Triclinic AlIn3Ga6P10 from first principles

This crystal was derived from In2Ga3P5 (Imm2; itself made from GaP by substitution) by replacing 25% of the In by Al in an ordered pattern.

How was it computed?
Structure relaxed by HSE06 in our DFT code. Relaxed separately: r2SCAN (our DFT code) and the machine-learned potential MACE-MPA-0+D3(BJ).

Computing times, on virtual CPUs of a shared AMD EPYC server
Method | k-points | One run
HSE06 (our DFT code) | 3×3×3 | 3.4 min on 2 CPUs
r2SCAN (our DFT code) | 3×3×3 | 2.9 min on 1 CPU
r2SCAN+D3(BJ) (VASP) | 3×3×3 | not given
TASK (VASP) | 3×3×3 | not given
DD-r2SCANH (our DFT code) | 2×2×2 | 79 s on 2 CPUs
MACE-MPA-0+D3(BJ) | n/a | under 1 s on 1 CPU
One run is the wall time to compute the 20-atom cell from scratch, at fixed geometry with those k-points, plus any analysis of its bands, orbitals and charges, which differs between methods. One run of DD-r2SCANH (our DFT code) leaves out the run for its permittivity.

The formation energy's elemental references include orthorhombic P.

Where are the atoms?
The crystal is triclinic (P1). Its primitive cell in POSCAR format:
AlIn3Ga6P10
1.0
-5.5872 0.001 3.9527
5.5854 -0.001 3.9501
-2.7954 9.9102 1.9763
P Ga Al In
10 6 1 3
Direct
0.9164 0.3662 0.3871
0.4397 0.8906 0.3868
0.809 0.8912 0.599
0.3072 0.3865 0.6136
0.2224 0.869 0.8148
0.7263 0.3697 0.8111
0.6298 0.8699 0.9981
0.1299 0.3705 0.0022
0.0277 0.8719 0.2002
0.539 0.3681 0.1868
0.5972 0.9995 0.806
0.0939 0.4998 0.8131
0.9985 0.9985 0.0056
0.5017 0.4988 0.9995
0.9047 0.4994 0.1922
0.4053 0.9992 0.1904
0.8015 0.0008 0.3932
0.3031 0.5001 0.3938
0.6996 0.5009 0.6024
0.1971 0.9992 0.604

What is known of its stability?
At 0 K, MACE-MPA-0+D3(BJ) finds no imaginary vibration in a supercell of 80 atoms.

What does the calculation predict?
Method | Band gap (eV) | Formation energy (eV/atom) | Volume per atom (Å³) | Bulk modulus (GPa)
HSE06 | 2.20 | −0.467 | 21.87 | n/a
r2SCAN | 1.79 | −0.484 | 21.83 | n/a
MACE-MPA-0+D3(BJ) | n/a | −0.341 | 21.88 | 82

LDA in the program VASP disagrees on the band gap, giving 1.19 eV.